Crystal record: Li2NiV2O7 (P21)

The starting structure is that of Na2ZnV2O7 (P-421m), with Zn replaced by Ni, and Na replaced by Li.

VASP relaxed the atoms and the lattice in PBE+U, with PBE PAW potentials (Li_sv, O, V_pv, Ni_pv), a 520 eV cutoff, Gaussian smearing of 0.05 eV, U = 3.25 eV on V d, U = 6.2 eV on Ni d and 3×3×4 k-points along the computed cell's own vectors. r2SCAN was run once at that geometry, with no U, from the same starting spins. The spins are collinear and spin–orbit coupling is left out, so no moment has an orbital part. An atom's moment is the part within a sphere round it, so the atoms' moments needn't add up to the cell's. In a test, such moments on V to Ni lay typically 0.2 to 0.4 μB from measured ordered moments. In a test, a search of spin orders like the one below ended with antiparallel spins for three in four known antiferromagnets, and with parallel ones for seven in eight ferromagnets.

Computing times, on virtual CPUs of a shared server
Method | k-points | Work | Runs | Total CPU time
PBE+U (VASP) | 3×3×4 | 1 cell of 24 atoms, relaxed | 44 | 27 h
r2SCAN (VASP) | 3×3×4 | 1 cell of 24 atoms, fixed geometry | 1 | 99 min
A total includes any relaxation, mostly from another method's geometry, and further runs for band edges, spin states, other properties or references, whose cells and meshes can differ.

The PBE+U formation energy is against the pure elements, each relaxed by the same method but with no U on V or Ni. It includes the fitted corrections of Wang et al. (2021) that the Materials Project uses: −0.687 eV for each O, −1.700 eV for each V and −2.541 eV for each Ni. In a test on known compounds, such values lay typically 0.05 eV per atom from measured enthalpies, and over 0.18 in one case of ten. It doesn't show whether the crystal is stable against other compounds.

The crystal is monoclinic (P21). Its 24-atom cell in extended XYZ format, in Å:
24
Lattice="8.5862 0 0 0 8.2364 -0.0523 0 -0.0335 5.3538" pbc="T T T"
Li 2.085 2.347 2.347
Li 2.223 6.415 2.99
Li 6.378 1.729 2.974
Li 6.516 5.898 2.278
O 5.77 6.652 3.804
O 8.566 4.09 4.897
O 7.011 7.355 0.938
O 3.507 2.753 0.956
O 1.477 5.661 1.464
O 1.555 0.919 0.986
O 7.109 2.529 1.459
O 4.273 8.223 0.371
O 5.1 5.476 0.893
O 5.848 3.158 4.334
O 7.8 1.324 4.365
O 2.816 1.547 3.862
O 2.718 4.958 4.33
O 0.807 6.837 4.375
V 1.242 5.356 5.178
V 5.535 6.957 0.09
V 3.041 1.285 0.145
V 7.334 2.791 5.175
Ni 8.581 0.012 0.232
Ni 4.288 4.064 5.089

Spin moments in μB, in the same order of atoms:
PBE+U: 0.00 0.00 0.00 0.00 0.01 0.00 0.02 0.03 0.01 0.02 0.01 0.00 0.03 0.02 0.03 0.01 0.02 0.03 0.01 0.01 0.01 0.01 1.80 1.80
r2SCAN: 0.00 0.00 0.00 0.00 0.02 0.00 0.04 0.06 0.02 0.04 0.02 0.00 0.06 0.04 0.06 0.02 0.04 0.06 0.00 0.00 0.00 0.00 1.67 1.67

Property | Method and value
Net spin moment of the 24-atom cell | PBE+U gives 4.00 μB, r2SCAN gives 3.98 μB
Formation energy | PBE+U gives −2.155 eV/atom
Volume | PBE+U gives 15.77 Å³ per atom

In PBE+U the state given has parallel spins, and a gap at the computed k-points. Its spins started with sizes of 3 μB on V and 3 μB on Ni. The crystal was first relaxed from a start with parallel spins, and one other pattern of signs was then tried at that geometry. The first state was taken further. The other had antiparallel spins that cancel, and lay 46 meV per atom of Ni above it. An order that wasn't tried may lie lower. While the symmetry was kept, the lowest of these states had partly filled d levels and no gap. So it was relaxed again with no symmetry, which lets the d orbitals fill otherwise. That lowered it by 105 meV per atom, and gave the structure and values here. The orders weren't compared again. Any distortions of under 0.02 Å were then averaged out. The crystal started in the space group P-421m and ended in P21. That change may belong to this one state at 0 K, and need not be seen in a sample.